Relaxed structures: AuHf

One point defect at a time was put into AuHf: H interstitial; O interstitial. The perfect cell has 32 atoms. Its lattice was held, and the atoms relaxed.

A neutral H interstitial in AuHf (P4/nmm), 32-atom cell, relaxed in r2SCAN (VASP):
{"group": "I-42m", "cell": {"a": 9.854, "c": 12.648}, "sites": [["Au", "8i", 0.1246, 0.1246, 0.6866], ["Au", "8i", 0.1253, 0.1253, 0.1859], ["Au", "16j", 0.1241, 0.3749, 0.8135], ["H", "2b", 0, 0, 0.5], ["Hf", "8i", 0.1247, 0.1247, 0.9258], ["Hf", "8i", 0.1287, 0.1287, 0.4236], ["Hf", "16j", 0.125, 0.3748, 0.0742]]}

A neutral H interstitial in AuHf (P4/nmm), 32-atom cell, relaxed in PBEsol (Quantum ESPRESSO):
{"group": "I-42m", "cell": {"a": 9.795, "c": 12.531}, "sites": [["Au", "8i", 0.1245, 0.1245, 0.6872], ["Au", "8i", 0.1253, 0.1253, 0.1866], ["Au", "16j", 0.1239, 0.3748, 0.8127], ["H", "2b", 0, 0, 0.5], ["Hf", "8i", 0.1247, 0.1247, 0.9258], ["Hf", "8i", 0.1288, 0.1288, 0.4236], ["Hf", "16j", 0.125, 0.3749, 0.0741]]}

A neutral O interstitial in AuHf (P4/nmm), 32-atom cell, relaxed in r2SCAN (VASP):
{"group": "I-42m", "cell": {"a": 9.854, "c": 12.648}, "sites": [["Au", "8i", 0.1249, 0.1249, 0.186], ["Au", "8i", 0.1286, 0.1286, 0.6908], ["Au", "16j", 0.1218, 0.3763, 0.8142], ["Hf", "8i", 0.1244, 0.1244, 0.9261], ["Hf", "8i", 0.1287, 0.1287, 0.4216], ["Hf", "16j", 0.1257, 0.3742, 0.5735], ["O", "2b", 0, 0, 0.5]]}

A neutral O interstitial in AuHf (P4/nmm), 32-atom cell, relaxed in PBEsol (Quantum ESPRESSO):
{"group": "I-42m", "cell": {"a": 9.795, "c": 12.531}, "sites": [["Au", "8i", 0.1251, 0.1251, 0.1865], ["Au", "8i", 0.1282, 0.1282, 0.6915], ["Au", "16j", 0.1214, 0.3761, 0.8133], ["Hf", "8i", 0.1245, 0.1245, 0.9261], ["Hf", "8i", 0.1292, 0.1292, 0.4211], ["Hf", "16j", 0.1255, 0.3741, 0.5734], ["O", "2b", 0, 0, 0.5]]}
